Relaxed structures: Pt4Ni2GeSi2

In Pt4Ni2GeSi2, one Si atom in 8 (site 2 of 2) was replaced by As, In or Sb. All runs used one cell of 36 atoms, in which the atoms and the lattice relaxed.

Pt4Ni2GeSi2 (Pm), relaxed in r2SCAN:
{"group": "Pm", "cell": {"a": 6.332, "b": 3.565, "c": 6.346, "beta": 119.29}, "sites": [["Ge", "1b", 0.3108, 0.5, 0.6439], ["Ni", "1a", 0.9808, 0, 0.5938], ["Ni", "1b", 0.0004, 0.5, 0.2489], ["Pt", "1a", 0.3659, 0, 0.3903], ["Pt", "1a", 0.655, 0, 0.0661], ["Pt", "1b", 0.2668, 0.5, 0.997], ["Pt", "1b", 0.7382, 0.5, 0.7301], ["Si", "1a", 0.9992, 0, 0.9935], ["Si", "1b", 0.6829, 0.5, 0.3363]]}

Pt4Ni2GeSi2 (Pm), relaxed in PBEsol:
{"group": "Pm", "cell": {"a": 6.327, "b": 3.519, "c": 6.351, "beta": 119.44}, "sites": [["Ge", "1a", 0.3112, 0, 0.6461], ["Ni", "1a", 0.0002, 0, 0.2523], ["Ni", "1b", 0.9808, 0.5, 0.5923], ["Pt", "1a", 0.2663, 0, 0.9978], ["Pt", "1a", 0.7382, 0, 0.7307], ["Pt", "1b", 0.3711, 0.5, 0.3898], ["Pt", "1b", 0.6497, 0.5, 0.0579], ["Si", "1a", 0.683, 0, 0.3369], ["Si", "1b", 0.9994, 0.5, 0.9961]]}

Pt4Ni2GeSi2 (Pm), relaxed in r2SCAN+rVV10:
{"group": "Pm", "cell": {"a": 6.315, "b": 3.545, "c": 6.333, "beta": 119.31}, "sites": [["Ge", "1b", 0.3108, 0.5, 0.6446], ["Ni", "1a", 0.9817, 0, 0.5935], ["Ni", "1b", 0.0002, 0.5, 0.2498], ["Pt", "1a", 0.3675, 0, 0.3905], ["Pt", "1a", 0.6529, 0, 0.0631], ["Pt", "1b", 0.2665, 0.5, 0.9972], ["Pt", "1b", 0.7382, 0.5, 0.7305], ["Si", "1a", 0.9993, 0, 0.9943], ["Si", "1b", 0.6829, 0.5, 0.3365]]}

Pt4Ni2GeSi2 (Pm), relaxed in HSE06:
{"group": "Pm", "cell": {"a": 6.351, "b": 3.508, "c": 6.355, "beta": 119.43}, "sites": [["Ge", "1a", 0.313, 0, 0.6468], ["Ni", "1a", 0.9995, 0, 0.254], ["Ni", "1b", 0.9841, 0.5, 0.5936], ["Pt", "1a", 0.2652, 0, 0.9972], ["Pt", "1a", 0.7389, 0, 0.7299], ["Pt", "1b", 0.3696, 0.5, 0.39], ["Pt", "1b", 0.6485, 0.5, 0.0561], ["Si", "1a", 0.6821, 0, 0.3354], ["Si", "1b", 0.9992, 0.5, 0.997]]}

As substituting for Si (site 2 of 2) in Pt4Ni2GeSi2 (Pm), 1 in 8, relaxed in r2SCAN:
36
Lattice="0 7.1489 0 6.3873 -3.5744 0.0669 -0.1163 0 -11.0627" pbc="T T T"
Ni 4.637 0.119 -10.968
Ni 2.428 1.787 -10.96
Ni 4.637 3.456 -10.968
As 6.119 -1.787 -10.852
Pt 0.878 -0.026 -9.602
Pt 0.878 3.6 -9.602
Si 3.153 0.298 -9.221
Si 3.153 3.276 -9.221
Pt 4.27 -1.787 -9.148
Pt 5.088 1.787 -8.963
Pt 1.807 1.787 -7.531
Pt 1.82 5.362 -7.536
Ge 0.031 -0.029 -7.231
Ge 0.031 3.604 -7.231
Pt 4.03 0.024 -6.943
Pt 4.03 3.551 -6.943
Si 3.18 -1.787 -5.502
Ni 1.583 0.004 -5.522
Si 3.205 1.787 -5.457
Ni 1.583 3.571 -5.522
Ni 5.689 -1.787 -5.417
Ni 5.681 1.787 -5.328
Pt 4.046 -0.032 -4.035
Pt 4.046 3.606 -4.035
Si -0.007 0.018 -3.8
Si -0.007 3.556 -3.8
Pt 1.633 1.787 -3.621
Pt 1.601 5.362 -3.625
Pt 5.091 1.787 -2.014
Pt 4.915 -1.787 -1.911
Ge 3.228 0.077 -1.69
Ge 3.228 3.497 -1.69
Pt 0.829 0.037 -1.511
Pt 0.829 3.538 -1.511
Ni 2.519 5.362 -0.161
Si 0.13 5.362 -0.049

As substituting for Si (site 2 of 2) in Pt4Ni2GeSi2 (Pm), 1 in 8, relaxed in PBEsol (doubtful: this method may have relaxed the cell to another structure than the given one):
36
Lattice="0 7.0515 0 6.359 -3.5258 0.0326 -0.0563 0 -11.0772" pbc="T T T"
As -0.022 1.763 -11.063
Ni 4.679 0.004 -11.048
Ni 4.679 3.522 -11.048
Ni 2.48 5.289 -10.987
Ni 2.502 1.763 -10.934
Pt 0.859 -0.039 -9.584
Pt 0.859 3.565 -9.584
Si 3.172 0.035 -9.286
Si 3.172 3.49 -9.286
Pt 4.753 -1.763 -9.088
Pt 4.876 1.763 -9.098
Pt 1.824 1.763 -7.574
Pt 1.834 5.289 -7.565
Ge 0.016 -0.002 -7.242
Ge 0.016 3.528 -7.242
Pt 3.998 0.011 -6.984
Pt 3.998 3.515 -6.984
Si 3.181 -1.763 -5.522
Ni 1.554 -0.004 -5.533
Si 3.162 1.763 -5.512
Ni 1.554 3.53 -5.533
Ni 5.672 -1.763 -5.409
Ni 5.677 1.763 -5.399
Pt 4.036 0.007 -4.074
Pt 4.036 3.519 -4.074
Si 0.008 -0.014 -3.807
Si 0.008 3.54 -3.807
Pt 1.654 1.763 -3.603
Pt 1.693 5.289 -3.601
Pt 5.072 -1.763 -2.096
Pt 5.019 1.763 -2.008
Ge 3.241 -0.02 -1.722
Ge 3.241 3.546 -1.722
Pt 0.865 -0.042 -1.516
Pt 0.865 3.568 -1.516
Si 0.028 5.289 -0.002

As substituting for Si (site 2 of 2) in Pt4Ni2GeSi2 (Pm), 1 in 8, relaxed in r2SCAN+rVV10:
36
Lattice="0 7.1072 0 6.3707 -3.5536 0.0643 -0.1118 0 -11.0346" pbc="T T T"
Ni 4.625 0.118 -10.948
Ni 2.423 1.777 -10.942
Ni 4.625 3.435 -10.948
As 6.116 -1.777 -10.839
Pt 0.869 -0.023 -9.575
Pt 0.869 3.577 -9.575
Si 3.144 0.282 -9.204
Si 3.144 3.272 -9.204
Pt 4.303 -1.777 -9.118
Pt 5.068 1.777 -8.937
Pt 1.802 1.777 -7.516
Pt 1.824 5.33 -7.532
Ge 0.027 -0.029 -7.211
Ge 0.027 3.583 -7.211
Pt 4.017 0.021 -6.926
Pt 4.017 3.532 -6.926
Si 3.166 -1.777 -5.489
Ni 1.572 0.002 -5.506
Ni 1.572 3.552 -5.506
Ni 5.679 -1.777 -5.404
Si 3.194 1.777 -5.448
Ni 5.672 1.777 -5.32
Pt 4.034 -0.031 -4.028
Pt 4.034 3.584 -4.028
Si -0.007 0.02 -3.789
Si -0.007 3.534 -3.789
Pt 1.647 1.777 -3.599
Pt 1.611 5.33 -3.601
Pt 5.085 1.777 -2.023
Pt 4.915 -1.777 -1.922
Ge 3.219 0.075 -1.69
Ge 3.219 3.478 -1.69
Pt 0.829 0.035 -1.503
Pt 0.829 3.519 -1.503
Ni 2.521 5.33 -0.136
Si 0.122 5.33 -0.045

As substituting for Si (site 2 of 2) in Pt4Ni2GeSi2 (Pm), 1 in 8, relaxed in HSE06 (doubtful: this method may have relaxed the cell to another structure than the given one):
36
Lattice="0 7.0499 0 6.3556 -3.525 0.0292 -0.05 0 -11.1034" pbc="T T T"
Ni 4.664 0.014 -11.072
As -0.043 1.762 -11.089
Ni 4.664 3.511 -11.072
Ni 2.507 1.762 -10.977
Ni 2.479 5.287 -11.041
Pt 0.867 -0.03 -9.617
Pt 0.867 3.555 -9.617
Si 3.179 0.038 -9.301
Si 3.179 3.487 -9.301
Pt 4.759 -1.762 -9.11
Pt 4.886 1.762 -9.114
Pt 1.823 1.762 -7.58
Pt 1.835 5.287 -7.588
Ge 0.028 -0.007 -7.267
Ge 0.028 3.532 -7.267
Pt 4.004 0.009 -6.996
Pt 4.004 3.516 -6.996
Si 3.174 -1.762 -5.536
Ni 1.552 -0.007 -5.542
Si 3.169 1.762 -5.526
Ni 1.552 3.532 -5.542
Ni 5.684 -1.762 -5.445
Ni 5.686 1.762 -5.427
Pt 4.047 0 -4.093
Pt 4.047 3.525 -4.093
Si 0.021 -0.007 -3.81
Si 0.021 3.532 -3.81
Pt 1.676 1.762 -3.607
Pt 1.693 5.287 -3.597
Pt 5.03 -1.762 -2.072
Pt 5.025 1.762 -2.02
Ge 3.237 0 -1.741
Ge 3.237 3.525 -1.741
Pt 0.861 -0.029 -1.51
Pt 0.861 3.554 -1.51
Si 0.029 5.287 -0.003

In substituting for Si (site 2 of 2) in Pt4Ni2GeSi2 (Pm), 1 in 8, relaxed in r2SCAN:
36
Lattice="0 7.1963 0 6.3393 -3.5981 0.0271 -0.0441 0 -11.2233" pbc="T T T"
Si 6.078 1.799 -11.196
Ni 2.51 5.397 -11.208
Ni 4.585 -0.035 -11.143
Ni 4.585 3.633 -11.143
Ni 2.709 1.799 -10.51
Pt 0.916 -0.207 -9.754
Pt 0.916 3.805 -9.754
Si 3.228 -0.096 -9.313
Si 3.228 3.694 -9.313
Pt 4.893 -1.799 -9.16
Pt 4.918 1.799 -9.109
Pt 1.912 1.799 -7.752
Pt 1.886 5.397 -7.583
Ge 0.087 0.033 -7.428
Ge 0.087 3.566 -7.428
Pt 4.055 0.007 -7.029
Pt 4.055 3.591 -7.029
Ni 1.566 0.068 -5.667
Ni 1.566 3.53 -5.667
Si 3.242 -1.799 -5.592
Si 3.174 1.799 -5.598
Ni 5.679 1.799 -5.475
Ni 5.654 -1.799 -5.432
Pt 4.003 0.053 -4.123
Pt 4.003 3.545 -4.123
Si 0.008 0.002 -3.952
Si 0.008 3.596 -3.952
Pt 1.647 5.397 -3.836
Pt 1.616 1.799 -3.651
Pt 5.182 -1.799 -2.329
Ge 3.165 -0.266 -1.757
Pt 4.465 1.799 -1.816
Ge 3.165 3.864 -1.757
Pt 0.727 -0.327 -1.666
Pt 0.727 3.925 -1.666
In 0.304 1.799 -0.124

In substituting for Si (site 2 of 2) in Pt4Ni2GeSi2 (Pm), 1 in 8, relaxed in PBEsol:
36
Lattice="0 7.0942 0 6.34 -3.5471 0.0267 -0.0435 0 -11.1939" pbc="T T T"
Si 6.025 1.774 -11.152
Ni 4.586 -0.088 -11.118
Ni 4.586 3.635 -11.118
Ni 2.495 5.321 -11.146
Ni 2.746 1.774 -10.502
Pt 0.904 -0.21 -9.721
Pt 0.904 3.758 -9.721
Si 3.231 -0.16 -9.302
Si 3.231 3.707 -9.302
Pt 5.026 -1.774 -9.084
Pt 4.905 1.774 -9.06
Pt 1.97 1.774 -7.797
Pt 1.894 5.321 -7.572
Ge 0.081 0.057 -7.398
Ge 0.081 3.49 -7.398
Pt 4.049 -0.006 -7.012
Pt 4.049 3.553 -7.012
Ni 1.556 0.095 -5.65
Ni 1.556 3.452 -5.65
Si 3.23 -1.774 -5.567
Si 3.175 1.774 -5.595
Ni 5.694 1.774 -5.505
Ni 5.654 -1.774 -5.439
Pt 3.998 0.062 -4.105
Pt 3.998 3.485 -4.105
Si -0.001 0.012 -3.952
Si -0.001 3.535 -3.952
Pt 1.653 5.321 -3.822
Pt 1.656 1.774 -3.576
Pt 5.179 -1.774 -2.323
Pt 4.452 1.774 -1.812
Pt 0.695 -0.346 -1.672
Ge 3.132 -0.27 -1.744
Ge 3.132 3.817 -1.744
Pt 0.695 3.893 -1.672
In 0.355 1.774 -0.147

In substituting for Si (site 2 of 2) in Pt4Ni2GeSi2 (Pm), 1 in 8, relaxed in r2SCAN+rVV10:
36
Lattice="0 7.1531 0 6.3232 -3.5766 0.0231 -0.0371 0 -11.1869" pbc="T T T"
Si 6.051 1.788 -11.157
Ni 2.506 5.365 -11.154
Ni 4.583 -0.054 -11.112
Ni 4.583 3.631 -11.112
Ni 2.723 1.788 -10.491
Pt 0.913 -0.203 -9.721
Pt 0.913 3.78 -9.721
Si 3.228 -0.12 -9.293
Si 3.228 3.697 -9.293
Pt 4.942 -1.788 -9.113
Pt 4.907 1.788 -9.071
Pt 1.931 1.788 -7.752
Pt 1.882 5.365 -7.563
Ge 0.088 0.043 -7.401
Ge 0.088 3.533 -7.401
Pt 4.045 0.002 -7.009
Pt 4.045 3.575 -7.009
Si 3.233 -1.788 -5.573
Ni 1.562 0.075 -5.648
Si 3.168 1.788 -5.586
Ni 1.562 3.501 -5.648
Ni 5.675 1.788 -5.478
Ni 5.646 -1.788 -5.432
Pt 3.994 0.056 -4.109
Pt 3.994 3.521 -4.109
Si 0.008 0.005 -3.943
Si 0.008 3.572 -3.943
Pt 1.652 5.365 -3.818
Pt 1.628 1.788 -3.615
Pt 5.163 -1.788 -2.321
Pt 4.441 1.788 -1.812
Pt 0.714 -0.332 -1.662
Ge 3.145 -0.27 -1.75
Ge 3.145 3.846 -1.75
Pt 0.714 3.909 -1.662
In 0.323 1.788 -0.135

In substituting for Si (site 2 of 2) in Pt4Ni2GeSi2 (Pm), 1 in 8, relaxed in HSE06:
36
Lattice="0 7.094 0 6.3524 -3.547 0.0157 -0.024 0 -11.2247" pbc="T T T"
Ni 4.604 -0.035 -11.164
Si 6.102 1.773 -11.204
Ni 4.604 3.582 -11.164
Ni 2.717 1.773 -10.561
Pt 0.937 -0.219 -9.74
Pt 0.937 3.766 -9.74
Si 3.253 -0.099 -9.339
Si 3.253 3.646 -9.339
Pt 4.952 -1.773 -9.129
Pt 4.937 1.773 -9.118
Pt 1.901 1.773 -7.762
Pt 1.912 5.32 -7.585
Ge 0.076 0.015 -7.42
Ge 0.076 3.532 -7.42
Pt 4.054 0.017 -7.042
Pt 4.054 3.53 -7.042
Ni 1.546 0.071 -5.654
Ni 1.546 3.476 -5.654
Si 3.255 -1.773 -5.597
Si 3.151 1.773 -5.606
Ni 5.677 -1.773 -5.484
Ni 5.722 1.773 -5.513
Pt 4.033 0.059 -4.147
Pt 4.033 3.488 -4.147
Si 0.019 -0.001 -3.938
Si 0.019 3.548 -3.938
Pt 1.709 5.32 -3.806
Pt 1.654 1.773 -3.602
Pt 5.173 -1.773 -2.317
Pt 4.572 1.773 -1.889
Ge 3.174 -0.226 -1.777
Ge 3.174 3.773 -1.777
Pt 0.751 -0.315 -1.656
Pt 0.751 3.862 -1.656
In 0.278 1.773 -0.1
Ni 2.576 5.32 0.006

Sb substituting for Si (site 2 of 2) in Pt4Ni2GeSi2 (Pm), 1 in 8, relaxed in r2SCAN:
36
Lattice="0 7.2079 0 6.4198 -3.6039 0.1061 -0.1854 0 -11.0773" pbc="T T T"
Ni 4.532 0.215 -10.966
Ni 2.35 1.802 -10.967
Ni 4.532 3.389 -10.966
Sb 6.062 -1.802 -10.706
Pt 0.91 -0.132 -9.578
Pt 0.91 3.736 -9.578
Pt 3.966 -1.802 -9.16
Si 3.142 0.426 -9.192
Si 3.142 3.178 -9.192
Pt 5.139 1.802 -8.899
Pt 1.767 1.802 -7.522
Pt 1.717 5.406 -7.414
Ge -0.021 -0.006 -7.22
Ge -0.021 3.61 -7.22
Pt 3.998 0.019 -6.937
Pt 3.998 3.585 -6.937
Si 3.161 -1.802 -5.477
Ni 1.555 0.039 -5.5
Ni 1.555 3.565 -5.5
Ni 5.677 -1.802 -5.417
Si 3.201 1.802 -5.444
Ni 5.69 1.802 -5.319
Pt 4.045 -0.028 -4.043
Pt 4.045 3.632 -4.043
Si -0.04 0.044 -3.8
Si -0.04 3.56 -3.8
Pt 1.548 5.406 -3.65
Pt 1.63 1.802 -3.597
Pt 5.116 1.802 -2.042
Pt 4.94 -1.802 -1.941
Ge 3.237 0.088 -1.701
Ge 3.237 3.516 -1.701
Pt 0.824 0.014 -1.525
Pt 0.824 3.59 -1.525
Ni 2.545 5.406 -0.264
Si 0.133 5.406 -0.077

Sb substituting for Si (site 2 of 2) in Pt4Ni2GeSi2 (Pm), 1 in 8, relaxed in PBEsol:
36
Lattice="0 7.1195 0 6.4293 -3.5597 0.0978 -0.1721 0 -11.0316" pbc="T T T"
Ni 4.542 0.245 -10.946
Ni 2.333 1.78 -10.949
Ni 4.542 3.315 -10.946
Sb 6.054 -1.78 -10.634
Pt 0.917 -0.147 -9.539
Pt 0.917 3.707 -9.539
Si 3.143 0.435 -9.18
Si 3.143 3.125 -9.18
Pt 3.962 -1.78 -9.122
Pt 5.159 1.78 -8.844
Pt 1.772 1.78 -7.506
Pt 1.719 5.34 -7.39
Ge -0.034 0.001 -7.184
Ge -0.034 3.559 -7.184
Pt 3.997 0.009 -6.921
Pt 3.997 3.551 -6.921
Si 3.141 -1.78 -5.455
Ni 1.545 0.053 -5.466
Ni 1.545 3.506 -5.466
Ni 5.71 -1.78 -5.39
Si 3.228 1.78 -5.439
Ni 5.734 1.78 -5.28
Pt 4.068 -0.042 -4.04
Pt 4.068 3.602 -4.04
Si -0.023 0.086 -3.774
Si -0.023 3.473 -3.774
Pt 1.579 5.34 -3.596
Pt 1.754 1.78 -3.529
Pt 5.193 1.78 -2.115
Pt 4.961 -1.78 -1.941
Ge 3.236 0.111 -1.713
Ge 3.236 3.449 -1.713
Pt 0.821 0.041 -1.502
Pt 0.821 3.519 -1.502
Ni 2.559 5.34 -0.274
Si 0.128 5.34 -0.087

Sb substituting for Si (site 2 of 2) in Pt4Ni2GeSi2 (Pm), 1 in 8, relaxed in r2SCAN+rVV10:
36
Lattice="0 7.1676 0 6.4073 -3.5838 0.1012 -0.1771 0 -11.0402" pbc="T T T"
Ni 4.53 0.222 -10.939
Ni 2.346 1.792 -10.947
Ni 4.53 3.361 -10.939
Sb 6.049 -1.792 -10.665
Pt 0.913 -0.134 -9.547
Pt 0.913 3.717 -9.547
Si 3.139 0.43 -9.173
Si 3.139 3.154 -9.173
Pt 3.963 -1.792 -9.127
Pt 5.139 1.792 -8.861
Pt 1.764 1.792 -7.502
Pt 1.71 5.376 -7.392
Ge -0.025 -0.001 -7.194
Ge -0.025 3.585 -7.194
Pt 3.989 0.014 -6.919
Pt 3.989 3.57 -6.919
Si 3.147 -1.792 -5.46
Ni 1.549 0.043 -5.478
Ni 1.549 3.54 -5.478
Ni 5.675 -1.792 -5.399
Si 3.202 1.792 -5.433
Ni 5.69 1.792 -5.304
Pt 4.04 -0.031 -4.034
Pt 4.04 3.615 -4.034
Si -0.034 0.057 -3.784
Si -0.034 3.527 -3.784
Pt 1.668 1.792 -3.566
Pt 1.555 5.376 -3.625
Pt 5.128 1.792 -2.062
Pt 4.94 -1.792 -1.943
Ge 3.23 0.093 -1.702
Ge 3.23 3.491 -1.702
Pt 0.823 0.022 -1.512
Pt 0.823 3.562 -1.512
Ni 2.547 5.376 -0.264
Si 0.132 5.376 -0.077

Sb substituting for Si (site 2 of 2) in Pt4Ni2GeSi2 (Pm), 1 in 8, relaxed in HSE06:
36
Lattice="0 7.1036 0 6.4113 -3.5518 0.0871 -0.1516 0 -11.1207" pbc="T T T"
Ni 4.527 0.178 -11.024
Ni 2.39 1.776 -11.003
Ni 4.527 3.374 -11.024
Sb 6.125 -1.776 -10.858
Pt 0.894 -0.124 -9.612
Pt 0.894 3.676 -9.612
Si 3.138 0.334 -9.237
Si 3.138 3.218 -9.237
Pt 4.184 -1.776 -9.141
Pt 5.093 1.776 -8.963
Pt 1.776 1.776 -7.573
Pt 1.785 5.328 -7.499
Ge -0.01 -0.027 -7.251
Ge -0.01 3.579 -7.251
Pt 4.007 0.035 -6.96
Pt 4.007 3.516 -6.96
Si 3.166 -1.776 -5.52
Ni 1.537 0.03 -5.527
Si 3.173 1.776 -5.473
Ni 1.537 3.522 -5.527
Ni 5.697 -1.776 -5.444
Ni 5.709 1.776 -5.358
Pt 4.049 -0.02 -4.077
Pt 4.049 3.571 -4.077
Si -0.023 0.019 -3.817
Si -0.023 3.532 -3.817
Pt 1.659 1.776 -3.592
Pt 1.635 5.328 -3.635
Pt 5.089 1.776 -2.053
Pt 5.002 -1.776 -2.034
Ge 3.236 0.05 -1.733
Ge 3.236 3.502 -1.733
Pt 0.836 -0.021 -1.537
Pt 0.836 3.573 -1.537
Ni 2.564 5.328 -0.191
Si 0.087 5.328 -0.059
